Computed properties of SnGeS2 (Pmc21)

The starting structure is that of SnS (Pnma), with 1/2 of the Sn replaced by Ge in one ordered arrangement.

rev-vdW-DF2: plane-wave DFT (VASP), gave the structure
PBE0@PBE: hybrid DFT (GPAW), at the rev-vdW-DF2 geometry
r2SCAN+rVV10: meta-GGA DFT (VASP), at the rev-vdW-DF2 geometry
LDA: plane-wave DFT (GPAW), at the rev-vdW-DF2 geometry

Computing times, on virtual CPUs of a shared server
Method | k-points | One run
rev-vdW-DF2 (VASP) | 7×6×3 | not given
LDA (GPAW) | 7×6×3 | 2.2 min on 2 CPUs
r2SCAN+rVV10 (VASP) | 7×6×3 | not given
PBE0@PBE (GPAW) | 4×4×2 | 3.2 min on 2 CPUs
One run is the wall time to compute the 8-atom cell from scratch, at fixed geometry with those k-points, plus any analysis of its bands, orbitals and charges, which differs between methods.

The PBE0@PBE k-mesh misses a band edge, which was reached by a step of 0.20 eV along the rev-vdW-DF2 bands. The formation energy's elemental references include the S8 molecule. In rev-vdW-DF2, the conduction edge lies off the points of symmetry and was only roughly located, which at times puts the electron mass 10% or more off.

The crystal is orthorhombic, Pmc21 (No. 26), with a = 3.842 Å, b = 4.329 Å, c = 10.896 Å. Its sites are S 2a (0, 0.749, 0.3577), 2b (1/2, 0.283, 0.1558); Ge 2b (1/2, 0.383, 0.3739); Sn 2a (0, 0.131, 0.6126). Sn has 3 S at 2.67 to 2.72 Å; Ge has 3 S at 2.42 to 2.50 Å.

Property | Method and value
Band gap (eV) | rev-vdW-DF2 gives 0.92, PBE0@PBE gives 1.87, r2SCAN+rVV10 gives 1.08, LDA gives 0.84
Formation energy (eV/atom) | rev-vdW-DF2 gives −0.493
Volume per atom (Å³) | rev-vdW-DF2 gives 22.65
Harmonic-mean electron mass (m_e) | rev-vdW-DF2 gives 0.309, LDA gives 0.314
Harmonic-mean hole mass (m_e) | rev-vdW-DF2 gives 0.78, r2SCAN+rVV10 gives 0.60

In rev-vdW-DF2 the gap is indirect; the valence edge is mainly S p and Sn s.